Computed properties of KNaAgI3 (Pmm2)

KNaAgI3 was modelled from CsLiAgI3 (Pmm2; itself made from CsLi2I3 by substitution) by replacing Cs by K, then replacing Li by Na.

Structure relaxed by PBEsol in the program VASP. Also run on that structure: the hybrid HSE06@PBE (GPAW) and SCAN (VASP). Relaxed separately: the machine-learned potential PET-MAD-S 1.6.

Computing times, on virtual CPUs of a shared server
Method | k-points | One run
PBEsol (VASP) | 6×6×2 | not given
SCAN (VASP) | 6×6×2 | not given
HSE06@PBE (GPAW) | 3×3×1 | 47 s on 2 CPUs
PET-MAD-S 1.6 | n/a | under 1 s on 1 CPU
One run is the wall time to compute the 6-atom cell from scratch, at fixed geometry with those k-points, plus any analysis of its bands, orbitals and charges, which differs between methods.

Spin-orbit coupling is left out of the properties listed below, though the crystal holds I. The formation energy's elemental references include the I2 molecule.

The crystal is orthorhombic (Pmm2). Its primitive cell in POSCAR format:
KNaAgI3
1.0
4.456 0 0
0 4.4642 0
0 0 11.4649
Na Ag I K
1 1 3 1
Direct
0.5 0 0.1554
0 0.5 0.8315
0 0 0.3371
0 0 0.6841
0.5 0.5 0.9771
0.5 0.5 0.5148

K has 8 I at 3.70 to 3.75 Å; Na has 4 I at 3.03 to 3.05 Å; Ag has 4 I at 2.78 to 2.80 Å.

At 0 K, PBEsol finds a vibration that is very soft or unstable.

Property | Method and value
Band gap (eV) | PBEsol gives 2.26, HSE06@PBE gives 3.43, SCAN gives 2.81
Formation energy (eV/atom) | PBEsol gives −1.076, PET-MAD-S 1.6 gives −1.238
Volume per atom (Å³) | PBEsol gives 38.01, PET-MAD-S 1.6 gives 38.88
Harmonic-mean electron mass (m_e) | PBEsol gives 0.272, SCAN gives 0.297
Highest TO phonon at Γ (cm⁻¹) | PBEsol gives 192, PET-MAD-S 1.6 gives 195

In PBEsol the gap is nearly direct; the valence edge is mainly I p and Ag d.